Relaxed structures: CoAl3

Films of CoAl3 with (100) faces were cut to different thicknesses. Each has the bulk's composition, and bare surfaces. The in-plane lattice was held at the bulk's, and all atoms relaxed.

The (100) surface of CoAl3 (P42/mnm), 6.2 Å film, relaxed in r2SCAN:
16
Lattice="6.2162 0 0 0 6.192 0 0 0 18.0136" pbc="T T F"
Co 0.908 0 6.708
Al 5.337 1.746 6.718
Al 5.337 4.446 6.718
Al 3.167 0 7.252
Al 2.803 3.096 7.269
Co 5.258 0 8.378
Al 1.028 1.384 8.603
Al 1.028 4.808 8.603
Al 4.136 1.712 9.411
Al 4.136 4.48 9.411
Co 2.15 3.096 9.636
Al 5.911 0 10.744
Al 0.059 3.096 10.762
Al 2.229 1.35 11.296
Co 4.016 3.096 11.306
Al 2.229 4.842 11.296

The (100) surface of CoAl3 (P42/mnm), 6.2 Å film, relaxed in PBEsol:
16
Lattice="6.2076 0 0 0 6.2051 0 0 0 18.0136" pbc="T T F"
Co 0.915 0 6.725
Al 5.362 1.76 6.722
Al 5.362 4.445 6.722
Al 3.167 0 7.241
Al 2.735 3.103 7.244
Co 5.245 0 8.367
Al 1.023 1.378 8.628
Al 1.023 4.828 8.628
Al 4.127 1.725 9.385
Al 4.127 4.48 9.385
Co 2.141 3.103 9.646
Al 5.839 0 10.77
Al 0.063 3.103 10.773
Al 2.258 1.343 11.292
Co 4.018 3.103 11.288
Al 2.258 4.862 11.292

The (100) surface of CoAl3 (P42/mnm), 9.3 Å film, relaxed in r2SCAN:
24
Lattice="6.2162 0 0 0 6.192 0 0 0 21.1173" pbc="T T F"
Co 0.878 0 6.649
Al 5.302 1.687 6.683
Al 5.302 4.505 6.683
Al 3.173 0 7.246
Al 2.986 3.096 7.294
Co 5.306 0 8.453
Al 1.074 1.445 8.459
Al 1.074 4.747 8.459
Al 4.066 1.645 9.504
Al 4.066 4.547 9.504
Co 2.164 3.096 9.65
Al 0 0 10.559
Al 0 3.096 10.559
Co 4.053 3.096 11.467
Al 2.15 1.645 11.613
Al 2.15 4.547 11.613
Co 0.91 0 12.664
Al 5.142 1.445 12.658
Al 5.142 4.747 12.658
Al 3.23 3.096 13.823
Al 3.043 0 13.871
Al 0.914 1.687 14.434
Al 0.914 4.505 14.434
Co 5.338 0 14.469

The (100) surface of CoAl3 (P42/mnm), 9.3 Å film, relaxed in PBEsol:
24
Lattice="6.2076 0 0 0 6.2051 0 0 0 21.1173" pbc="T T F"
Co 0.917 0 6.665
Al 5.35 1.726 6.719
Al 5.35 4.479 6.719
Al 3.199 0 7.229
Al 2.961 3.103 7.292
Co 5.305 0 8.426
Al 1.107 1.428 8.492
Al 1.107 4.777 8.492
Al 4.058 1.628 9.516
Al 4.058 4.577 9.516
Co 2.172 3.103 9.657
Al 0 0 10.559
Al 0 3.103 10.559
Co 4.035 3.103 11.46
Al 2.149 1.628 11.601
Al 2.149 4.577 11.601
Al 5.1 1.428 12.625
Al 5.1 4.777 12.625
Co 0.902 0 12.691
Al 3.247 3.103 13.825
Al 3.008 0 13.889
Al 0.858 1.726 14.398
Al 0.858 4.479 14.398
Co 5.291 0 14.452

The (100) surface of CoAl3 (P42/mnm), 12.4 Å film, relaxed in r2SCAN:
32
Lattice="6.2162 0 0 0 6.192 0 0 0 24.221" pbc="T T F"
Co 0.887 0 6.659
Al 5.315 1.713 6.711
Al 5.315 4.479 6.711
Al 3.183 0 7.221
Al 2.949 3.096 7.285
Co 5.299 0 8.443
Al 1.081 1.406 8.5
Al 1.081 4.786 8.5
Al 4.057 1.652 9.473
Al 4.057 4.54 9.473
Co 2.155 3.096 9.629
Al 6.197 3.096 10.528
Al 6.103 0 10.609
Al 2.121 1.572 11.486
Co 4.026 3.096 11.474
Al 2.121 4.62 11.486
Co 0.918 0 12.747
Al 5.229 1.524 12.735
Al 5.229 4.668 12.735
Al 2.995 3.096 13.612
Al 3.089 0 13.693
Co 5.263 0 14.592
Al 0.949 1.444 14.748
Al 0.949 4.748 14.748
Al 4.189 1.69 15.721
Al 4.189 4.502 15.721
Co 2.191 3.096 15.778
Al 6.057 0 16.936
Al 0.075 3.096 17
Al 2.206 1.383 17.51
Al 2.206 4.809 17.51
Co 3.995 3.096 17.562

The (100) surface of CoAl3 (P42/mnm), 12.4 Å film, relaxed in PBEsol:
32
Lattice="6.2076 0 0 0 6.2051 0 0 0 24.221" pbc="T T F"
Co 0.91 0 6.678
Al 5.344 1.742 6.748
Al 5.344 4.463 6.748
Al 3.196 0 7.206
Al 2.9 3.103 7.277
Co 5.287 0 8.431
Al 1.095 1.387 8.536
Al 1.095 4.818 8.536
Al 4.033 1.639 9.482
Al 4.033 4.566 9.482
Co 2.149 3.103 9.633
Al 6.181 3.103 10.524
Al 6.051 0 10.631
Al 2.121 1.543 11.47
Co 4.006 3.103 11.464
Al 2.121 4.662 11.47
Co 0.902 0 12.757
Al 5.224 1.559 12.751
Al 5.224 4.646 12.751
Al 2.948 3.103 13.59
Al 3.078 0 13.697
Co 5.253 0 14.588
Al 0.93 1.464 14.739
Al 0.93 4.741 14.739
Al 4.199 1.715 15.685
Al 4.199 4.49 15.685
Co 2.184 3.103 15.79
Al 6.004 0 16.944
Al 0.092 3.103 17.015
Al 2.241 1.361 17.473
Co 4.014 3.103 17.543
Al 2.241 4.844 17.473

The (100) surface of CoAl3 (P42/mnm), 15.5 Å film, relaxed in r2SCAN:
40
Lattice="6.2162 0 0 0 6.192 0 0 0 27.3247" pbc="T T F"
Co 0.816 0 6.641
Al 5.248 1.688 6.691
Al 5.248 4.504 6.691
Al 3.123 0 7.213
Al 2.909 3.096 7.27
Co 5.253 0 8.465
Al 1.032 1.403 8.477
Al 1.032 4.789 8.477
Al 3.985 1.641 9.469
Al 3.985 4.551 9.469
Co 2.097 3.096 9.622
Al 6.125 3.096 10.444
Al 6.068 0 10.618
Al 2.061 1.629 11.524
Co 3.982 3.096 11.455
Al 2.061 4.563 11.524
Co 0.918 0 12.726
Al 5.266 1.586 12.734
Al 5.266 4.606 12.734
Al 3.108 0 13.662
Al 3.108 3.096 13.662
Co 5.298 0 14.599
Al 0.95 1.586 14.591
Al 0.95 4.606 14.591
Al 4.155 1.629 15.801
Al 4.155 4.563 15.801
Co 2.234 3.096 15.87
Al 0.148 0 16.707
Al 0.091 3.096 16.88
Co 4.119 3.096 17.703
Al 2.232 1.641 17.856
Al 2.232 4.551 17.856
Al 5.185 1.403 18.848
Al 5.185 4.789 18.848
Co 0.963 0 18.86
Al 3.093 0 20.112
Al 3.307 3.096 20.055
Al 0.968 1.688 20.634
Al 0.968 4.504 20.634
Co 5.4 0 20.684

The (100) surface of CoAl3 (P42/mnm), 15.5 Å film, relaxed in PBEsol:
40
Lattice="6.2076 0 0 0 6.2051 0 0 0 27.3247" pbc="T T F"
Co 0.894 0 6.665
Al 5.332 1.736 6.745
Al 5.332 4.47 6.745
Al 3.184 0 7.201
Al 2.902 3.103 7.277
Co 5.279 0 8.438
Al 1.095 1.384 8.521
Al 1.095 4.822 8.521
Al 4.002 1.62 9.494
Al 4.002 4.585 9.494
Co 2.134 3.103 9.634
Al 6.148 3.103 10.456
Al 6.066 0 10.624
Al 2.096 1.596 11.51
Co 3.997 3.103 11.46
Al 2.096 4.609 11.51
Co 0.919 0 12.735
Al 5.257 1.576 12.728
Al 5.257 4.629 12.728
Al 3.104 0 13.662
Al 3.104 3.103 13.662
Co 5.289 0 14.589
Al 0.951 1.576 14.597
Al 0.951 4.629 14.597
Al 4.111 1.596 15.815
Al 4.111 4.609 15.815
Co 2.21 3.103 15.865
Al 0.142 0 16.701
Al 0.059 3.103 16.869
Co 4.074 3.103 17.691
Al 2.205 1.62 17.831
Al 2.205 4.585 17.831
Al 5.113 1.384 18.804
Al 5.113 4.822 18.804
Co 0.928 0 18.887
Al 3.305 3.103 20.048
Al 3.024 0 20.123
Al 0.875 1.736 20.579
Al 0.875 4.47 20.579
Co 5.314 0 20.66
